Relaxed structures: Ca2CuGe

The amount of Cd in Ca2CuGe was varied, by putting it in place of one Cu atom in cells of 24 and 16 atoms. In each cell the atoms and the lattice relaxed.

Ca2CuGe (Amm2), relaxed in PBEsol (GPAW):
{"group": "Amm2", "cell": {"a": 4.295, "b": 4.466, "c": 10.04}, "sites": [["Ca", "2a", 0, 0, 0.8575], ["Ca", "2b", 0.5, 0, 0.1437], ["Cu", "2a", 0, 0, 0.552], ["Ge", "2b", 0.5, 0, 0.4468]]}

Cd substituting for Cu in Ca2CuGe (Amm2), 16.7% Cd, relaxed in PBEsol (GPAW):
{"group": "Imm2", "cell": {"a": 8.611, "b": 13.278, "c": 10.328}, "sites": [["Ca", "2a", 0, 0, 0.8744], ["Ca", "2b", 0, 0.5, 0.3629], ["Ca", "4c", 0.2476, 0.5, 0.6412], ["Ca", "4d", 0, 0.1641, 0.3563], ["Ca", "4d", 0, 0.3318, 0.8534], ["Ca", "8e", 0.2429, 0.3371, 0.1435], ["Cd", "2a", 0, 0, 0.5773], ["Cu", "2b", 0, 0.5, 0.0496], ["Cu", "4d", 0, 0.1711, 0.0537], ["Cu", "4d", 0, 0.3281, 0.5486], ["Ge", "4c", 0.2404, 0.5, 0.9291], ["Ge", "8e", 0.2498, 0.1677, 0.9493]]}

Cd substituting for Cu in Ca2CuGe (Amm2), 25% Cd, relaxed in PBEsol (GPAW):
16
Lattice="4.3145 -2.2096 -5.2268 -4.3145 2.2096 -5.2268 -0.01 8.8192 0" pbc="T T T"
Cu 0.001 2.249 -9.91
Cu -0.011 6.57 -9.91
Ca 0.001 2.205 -6.703
Ca -0.011 6.614 -6.703
Ge 2.238 0.005 -5.932
Ge -2.248 8.814 -5.932
Ge -2.16 4.42 -5.771
Ge 2.15 4.4 -5.771
Cu -0.005 4.41 -4.731
Cd 0 0 -4.439
Ca -2.199 2.199 -3.743
Ca 2.213 2.191 -3.728
Ca -2.223 6.628 -3.728
Ca 2.189 6.62 -3.743
Ca -0.005 4.41 -1.526
Ca 0 0 -1.358
